Relaxed structures: Ca2CdAs2

One point defect at a time was put into Ca2CdAs2: Ca vacancy (5-fold site); As vacancy (6-fold site); As vacancy (8-fold site). The perfect cell has 30 atoms. Its lattice was held, and the atoms relaxed.

Ca2CdAs2 (Cmc21), relaxed in r2SCAN:
{"group": "Cmc2_1", "cell": {"a": 4.308, "b": 16.417, "c": 7.208}, "sites": [["As", "4a", 0, 0.0641, 0.7124], ["As", "4a", 0, 0.3194, 0.7338], ["Ca", "4a", 0, 0.2995, 0.1546], ["Ca", "4a", 0, 0.4661, 0.5015], ["Cd", "4a", 0, 0.098, 0.3384]]}

Ca2CdAs2 (Cmc21), relaxed in PBEsol:
{"group": "Cmc2_1", "cell": {"a": 4.283, "b": 16.243, "c": 7.07}, "sites": [["As", "4a", 0, 0.0649, 0.7149], ["As", "4a", 0, 0.3188, 0.7295], ["Ca", "4a", 0, 0.2998, 0.1576], ["Ca", "4a", 0, 0.4679, 0.502], ["Cd", "4a", 0, 0.0987, 0.3368]]}

A neutral Ca vacancy (5-fold site) in Ca2CdAs2 (Cmc21), 30-atom cell, relaxed in r2SCAN:
29
Lattice="4.3077 0 -7.2079 -6.4615 8.2085 0 6.4615 8.2085 0" pbc="T T T"
Ca 2.138 7.649 -7.183
Ca 6.495 7.743 -7.182
Cd 2.293 1.73 -6.088
Cd 4.286 9.832 -6.079
Cd -0.11 9.897 -6.04
As 6.477 11.195 -5.5
As 2.129 11.135 -5.312
As 0.003 7.119 -5.117
As 4.329 7.184 -5.121
As 8.587 7.194 -5.119
As 4.316 2.897 -4.84
Ca 6.455 4.968 -4.801
Ca 4.302 13.091 -4.756
Ca 2.153 4.9 -4.688
Ca 2.134 8.695 -3.615
Ca -2.149 8.546 -3.545
Ca 6.491 9.045 -3.532
Cd 0.03 6.469 -2.39
Cd 4.337 6.649 -2.438
Cd 2.088 14.813 -2.447
As -2.193 5.282 -1.732
As -0.022 13.438 -1.691
As 2.21 5.284 -1.634
As -4.291 9.195 -1.464
As 0.001 9.206 -1.534
As 4.297 9.253 -1.529
Ca -2.184 11.411 -1.367
Ca 2.181 11.479 -1.261
Ca -0.013 15.877 -0.013

A neutral Ca vacancy (5-fold site) in Ca2CdAs2 (Cmc21), 30-atom cell, relaxed in PBEsol:
29
Lattice="4.2834 0 -7.0703 -6.425 8.1217 0 6.425 8.1217 0" pbc="T T T"
Ca 2.126 7.594 -7.05
Ca 6.457 7.704 -7.049
Cd 2.279 1.714 -5.958
Cd 4.25 9.739 -5.95
Cd -0.097 9.786 -5.895
As 6.438 11.085 -5.416
As 2.115 11.026 -5.145
As 0.001 7.03 -5.035
As 4.307 7.095 -5.041
As 8.537 7.108 -5.036
As 4.295 2.879 -4.724
Ca 6.417 4.93 -4.746
Ca 4.284 12.958 -4.682
Ca 2.136 4.849 -4.618
Ca -2.143 8.439 -3.483
Ca 2.128 8.56 -3.542
Ca 6.456 8.919 -3.484
Cd 4.309 6.563 -2.376
Cd 2.085 14.642 -2.38
Cd 0.027 6.401 -2.332
As -2.169 5.202 -1.658
As 2.188 5.215 -1.56
As -0.022 13.287 -1.63
As -0.007 9.124 -1.526
As 4.283 9.174 -1.52
As -4.268 9.122 -1.449
Ca -2.168 11.292 -1.349
Ca 2.16 11.346 -1.307
Ca -0.012 15.742 -0.018

A neutral As vacancy (6-fold site) in Ca2CdAs2 (Cmc21), 30-atom cell, relaxed in r2SCAN:
29
Lattice="4.3077 0 -7.2079 -6.4615 8.2085 0 6.4615 8.2085 0" pbc="T T T"
Ca 4.234 15.956 -7.182
Cd 0.012 9.785 -6.023
Cd 4.648 10.046 -6.012
Cd 8.265 10.051 -5.99
As 4.27 2.861 -5.284
As 2.204 11.075 -5.275
As 0.005 7.04 -5.187
As 4.355 7.132 -5.135
As 8.563 7.172 -5.102
Ca 4.173 13.21 -4.784
Ca 6.463 4.882 -4.669
Ca 2.28 4.959 -4.742
Ca 2.193 8.671 -3.653
Ca -2.181 8.73 -3.608
Ca 6.446 8.785 -3.625
Cd 0.007 6.567 -2.487
Cd 4.339 6.573 -2.433
Cd 2.117 14.833 -2.385
As -2.163 5.244 -1.713
As 2.158 5.197 -1.738
As 0.006 13.451 -1.568
As 0.022 9.223 -1.545
As -4.327 9.28 -1.527
As 4.302 9.25 -1.533
Ca 2.159 11.428 -1.38
Ca -2.133 11.465 -1.091
Ca -0.027 3.309 -0.984
Ca 2.152 7.622 -0.024
Ca -2.079 7.694 -0.014

A neutral As vacancy (6-fold site) in Ca2CdAs2 (Cmc21), 30-atom cell, relaxed in PBEsol:
29
Lattice="4.2834 0 -7.0703 -6.425 8.1217 0 6.425 8.1217 0" pbc="T T T"
Ca 4.21 15.824 -7.04
Cd 0.012 9.7 -5.884
Cd 4.626 9.933 -5.901
Cd 8.214 9.933 -5.877
As 4.229 2.834 -5.149
As 0.003 6.972 -5.106
As 4.337 7.045 -5.055
As 2.208 10.96 -5.138
As 8.51 7.086 -5.016
Ca 2.241 4.907 -4.689
Ca 4.172 13.072 -4.726
Ca 6.427 4.828 -4.585
Ca 2.182 8.541 -3.583
Ca 6.41 8.687 -3.551
Ca -2.172 8.609 -3.534
Cd 0.003 6.488 -2.428
Cd 4.324 6.488 -2.379
Cd 2.099 14.674 -2.323
As 2.147 5.128 -1.7
As -2.156 5.19 -1.644
As 0.025 9.136 -1.532
As -4.304 9.205 -1.507
As 4.277 9.161 -1.517
As 0.01 13.303 -1.479
Ca 2.151 11.303 -1.413
Ca -2.12 11.342 -1.086
Ca -0.03 3.284 -0.962
Ca 2.142 7.549 -0.031
Ca -2.068 7.649 -0.012

A neutral As vacancy (8-fold site) in Ca2CdAs2 (Cmc21), 30-atom cell, spin-polarized, relaxed in r2SCAN:
29
Lattice="4.3077 0 -7.2079 -6.4615 8.2085 0 6.4615 8.2085 0" pbc="T T T"
Cd 8.598 9.838 -6.035
Cd 4.317 9.862 -6.045
Cd 0.014 9.574 -5.936
As 4.352 2.932 -5.33
As 2.114 11.15 -5.311
As 6.459 11.229 -5.263
As 4.269 7.169 -5.122
As 8.654 7.154 -5.139
Ca 2.256 4.818 -4.652
Ca 6.464 4.904 -4.717
Ca 4.201 13.018 -4.582
Ca -2.151 8.793 -3.591
Ca 2.146 8.781 -3.586
Ca 6.467 8.777 -3.61
Cd -0.015 6.519 -2.838
Cd 4.299 6.614 -2.422
Cd 2.168 14.835 -2.418
As 2.138 5.271 -1.684
As 0.005 13.501 -1.666
As -2.152 5.274 -1.602
As -4.302 9.275 -1.527
As 0.012 9.276 -1.541
As 4.297 9.286 -1.529
Ca 0.023 3.316 -1.099
Ca -2.157 11.53 -1.094
Ca 2.131 11.524 -1.101
Ca -2.062 7.727 -0.075
Ca 2.108 7.649 -0.033
Ca -0.037 15.937 -0.043

A neutral As vacancy (8-fold site) in Ca2CdAs2 (Cmc21), 30-atom cell, spin-polarized, relaxed in PBEsol:
29
Lattice="4.2834 0 -7.0703 -6.425 8.1217 0 6.425 8.1217 0" pbc="T T T"
Cd 8.546 9.742 -5.905
Cd 4.298 9.764 -5.922
Cd 0.013 9.485 -5.802
As 4.328 2.906 -5.209
As 2.102 11.035 -5.195
As 8.593 7.062 -5.057
As 6.422 11.119 -5.133
As 4.256 7.077 -5.04
Ca 2.238 4.782 -4.6
Ca 6.427 4.855 -4.634
Ca 4.181 12.893 -4.528
Ca -2.154 8.668 -3.521
Ca 2.148 8.656 -3.521
Ca 6.431 8.658 -3.543
Cd -0.019 6.452 -2.778
Cd 4.284 6.532 -2.361
Cd 2.15 14.663 -2.36
As 2.12 5.218 -1.646
As 0.007 13.347 -1.584
As -2.135 5.219 -1.548
As -4.281 9.187 -1.501
As 0.011 9.18 -1.536
As 4.276 9.199 -1.514
Ca 0.022 3.276 -1.108
Ca -2.149 11.402 -1.106
Ca 2.124 11.392 -1.102
Ca -2.058 7.672 -0.064
Ca 2.1 7.591 -0.033
Ca -0.03 15.795 -0.029
